Relaxed structures: Cu2CdPbTe4

In Cu2CdPbTe4, a fraction x of the Cd atoms was replaced by Zn. Every composition used one cell of 16 atoms with 2 of these sites, and the atoms and the lattice relaxed.

Cu2CdPbTe4 (Fmm2), relaxed in PBEsol (Quantum ESPRESSO):
{"group": "Fmm2", "cell": {"a": 8.822, "b": 8.831, "c": 12.477}, "sites": [["Cd", "4a", 0, 0, 0.0002], ["Cu", "8b", 0.25, 0.25, 0.2501], ["Pb", "4a", 0, 0, 0.4998], ["Te", "8c", 0, 0.2425, 0.1462], ["Te", "8d", 0.2421, 0, 0.8537]]}

Cu2ZnPbTe4 (Fmm2), relaxed in PBEsol (Quantum ESPRESSO):
{"group": "Fmm2", "cell": {"a": 8.687, "b": 8.691, "c": 12.215}, "sites": [["Cu", "8b", 0.25, 0.25, 0.25], ["Pb", "4a", 0, 0, 0.5001], ["Te", "8c", 0, 0.2288, 0.1411], ["Te", "8d", 0.229, 0, 0.8588], ["Zn", "4a", 0, 0, 0.9999]]}
